Magnetic moments of Mg3Mn20B6 (Fm-3m)

The starting structure is that of Co20Al3B6 (Fm-3m), with Co replaced by Mn, and Al replaced by Mg.

Method
VASP relaxed the atoms and the lattice in PBE, with PBE PAW potentials (B, Mg, Mn_pv), a 520 eV cutoff, Gaussian smearing of 0.1 eV and 4×4×4 k-points along the computed cell's own vectors. The spins are collinear and spin–orbit coupling is left out, so no moment has an orbital part. An atom's moment is the part within a sphere round it, so the atoms' moments needn't add up to the cell's. In a test, such moments on V to Ni lay typically 0.2 to 0.4 μB from measured ordered moments.

Computing times, on virtual CPUs of a shared server
Method | k-points | Work | Runs | Total CPU time
PBE (VASP) | 4×4×4 | 1 cell of 29 atoms, relaxed | 3 | 92 min
A total includes any relaxation, mostly from another method's geometry, and further runs for band edges, spin states, other properties or references, whose cells and meshes can differ.

The PBE formation energy is against the pure elements, each relaxed by the same method, and has no fitted corrections. In a test on known compounds, such values lay typically 0.05 eV per atom from measured enthalpies, and over 0.18 in one case of ten. It doesn't show whether the crystal is stable against other compounds.

Structure
The crystal is cubic (Fm-3m). Its 29-atom cell in JSON:
{"lattice_angstrom": [[0.0, 5.3479, 5.3479], [5.3479, 0.0, 5.3479], [5.3479, 5.3479, 0.0]], "species": ["B", "B", "B", "B", "B", "B", "Mg", "Mg", "Mg", "Mn", "Mn", "Mn", "Mn", "Mn", "Mn", "Mn", "Mn", "Mn", "Mn", "Mn", "Mn", "Mn", "Mn", "Mn", "Mn", "Mn", "Mn", "Mn", "Mn"], "fractional": [[0.2685, 0.2685, 0.7315], [0.2685, 0.7315, 0.7315], [0.7315, 0.2685, 0.2685], [0.2685, 0.7315, 0.2685], [0.7315, 0.2685, 0.7315], [0.7315, 0.7315, 0.2685], [0.0, 0.0, 0.0], [0.75, 0.75, 0.75], [0.25, 0.25, 0.25], [0.6141, 0.1577, 0.6141], [0.3859, 0.3859, 0.8423], [0.8423, 0.3859, 0.3859], [0.3859, 0.3859, 0.3859], [0.1577, 0.6141, 0.6141], [0.6141, 0.6141, 0.6141], [0.6141, 0.6141, 0.1577], [0.3859, 0.8423, 0.3859], [0.648, 0.352, 0.0], [0.0, 0.352, 0.648], [0.648, 0.0, 0.0], [0.0, 0.0, 0.352], [0.0, 0.0, 0.648], [0.0, 0.352, 0.0], [0.648, 0.0, 0.352], [0.352, 0.0, 0.0], [0.0, 0.648, 0.0], [0.352, 0.0, 0.648], [0.0, 0.648, 0.352], [0.352, 0.648, 0.0]]}

Spin moments in μB, in the same order of atoms:
PBE: −0.08 −0.08 −0.08 −0.08 −0.08 −0.08 −0.01 0.00 0.00 1.50 1.50 1.50 1.50 1.50 1.50 1.50 1.50 0.81 0.81 0.81 0.81 0.81 0.81 0.81 0.81 0.81 0.81 0.81 0.81

Results
Property | Method and value
Net spin moment of the 29-atom cell | PBE gives 21.61 μB
Formation energy | PBE gives −0.122 eV/atom
Volume | PBE gives 10.55 Å³ per atom

In PBE the state given has parallel spins, and no gap or one of under 0.1 eV. Its spins started with sizes of 4 μB on Mn. The crystal was relaxed from a start with parallel spins. No other order was tried, so the true one is left open. The relaxation kept the symmetry of the atoms and their starting spins. Any distortions of under 0.02 Å were then averaged out.